Crystal record: Th8CdCu3 (P422)

This crystal was built from Th2Zn (I4/mcm) by replacing Zn by Cu, then replacing 25% of the Cu by Cd in an ordered pattern.

Our DFT code relaxed the cell in r2SCAN, with our DFT code's soft PAW datasets, plane waves to 500 eV, Gaussian smearing of 0.1 eV. A copy was also relaxed with PBEsol (our DFT code) and the machine-learned potential SevenNet-0.

Computing times, on virtual CPUs of a shared Intel Xeon (Granite Rapids) server
Method | k-points | One run
r2SCAN (our DFT code) | 5×4×4 | 2.9 min on 2 CPUs
r2SCAN (VASP) | 5×4×4 | not given
PBEsol (our DFT code) | 5×4×4 | 3 min on 1 CPU
r2SCAN+SOC (our DFT code) | 5×4×4 | 22 min on 2 CPUs
SevenNet-0 | n/a | under 1 s on 1 CPU
One run is the wall time to compute the 12-atom cell from scratch, at fixed geometry with those k-points, plus any analysis of its bands, orbitals and charges, which differs between methods.

The density of states is a broadened average over interpolated bands, and can be 20% or more from the value at the Fermi level itself. The k-mesh alone can make changes of about 3% in the density of states, so its trend here is hardly resolved.

The crystal is tetragonal, P422 (No. 89), with a = 7.504 Å, c = 5.643 Å. Its sites are Cd 1b (0, 0, 1/2); Cu 1c (1/2, 1/2, 0), 1a (0, 0, 0), 1d (1/2, 1/2, 1/2); Th 8p (0.348, 0.164, 0.244).

At 0 K, PBEsol finds no imaginary vibration at the zone centre. Its r2SCAN energy of mixing from Th2Cu and Th2Cd in the I4/mcm structure is +20 meV/atom.

Formation energy (eV/atom): r2SCAN gives −0.072, PBEsol gives −0.061, SevenNet-0 gives −0.076
Volume per atom (Å³): r2SCAN gives 26.48, PBEsol gives 25.31, SevenNet-0 gives 26.69
Bulk modulus (GPa): PBEsol gives 80, SevenNet-0 gives 76
Density of states within 0.4 eV of E_F (states/eV per atom): r2SCAN gives 1.11, PBEsol gives 1.17
Shear modulus (GPa): PBEsol gives 32, SevenNet-0 gives 15
Debye temperature from elasticity (K): PBEsol gives 187, SevenNet-0 gives 129

It has no band gap in r2SCAN, and the states at the Fermi level are mainly Th d and Th f.